Crystal record: Nb3Ru6Ti2Al (Immm)

This crystal was built from NbRu2Al (Fm-3m) by replacing 66.7% of the Al by Ti in an ordered pattern.

The geometry is from r2SCAN (500 eV cutoff) under symmetry constraints. Values from PBEsol and the machine-learned potential PET-OMAD-S follow a separate relaxation.

Computing times, on virtual CPUs of a shared Intel Xeon server
Method | k-points | One run
r2SCAN | 8×8×8 | 2.4 min on 2 CPUs
PBEsol | 8×8×8 | 2.6 min on 2 CPUs
r2SCAN+rVV10 | 8×8×8 | 1.7 min on 2 CPUs
PET-OMAD-S | n/a | under 1 s on 1 CPU
One run is the wall time to compute the 12-atom cell from scratch, at fixed geometry with those k-points, plus any analysis of its bands, orbitals and charges, which differs between methods.

The density of states is a broadened average over interpolated bands, and can be 20% or more from the value at the Fermi level itself.

The crystal is orthorhombic (Immm). Its primitive cell in POSCAR format:
Nb3Ru6Ti2Al
1.0
3.0992 -3.0992 0
0 0 6.1967
-6.21 -3.1108 -3.0983
Ti Al Nb Ru
2 1 3 6
Direct
0.6672 0.1672 0.3343
0.3328 0.8328 0.6657
0 0.5 0
0 0 0
0.3354 0.3354 0.6708
0.6646 0.6646 0.3292
0.8336 0.0839 0.6672
0.1664 0.4167 0.3328
0.5 0.7493 0
0.5 0.2507 0
0.8336 0.5833 0.6672
0.1664 0.9161 0.3328

Property | r2SCAN | PBEsol | PET-OMAD-S
Formation energy (eV/atom) | −0.607 | −0.520 | −0.520
Volume per atom (Å³) | 14.92 | 14.66 | 14.68
Bulk modulus (GPa) | 242 | 246 | 226
Density of states within 0.4 eV of E_F (states/eV per atom) | 0.79 | 0.82 | n/a
Shear modulus (GPa) | 107 | 101 | 90
Debye temperature from elasticity (K) | 457 | 443 | 418

It has no band gap in r2SCAN, and the states at the Fermi level are mainly Ru d, Nb d and Ti d.

At 0 K, PBEsol finds no imaginary vibration at the zone centre.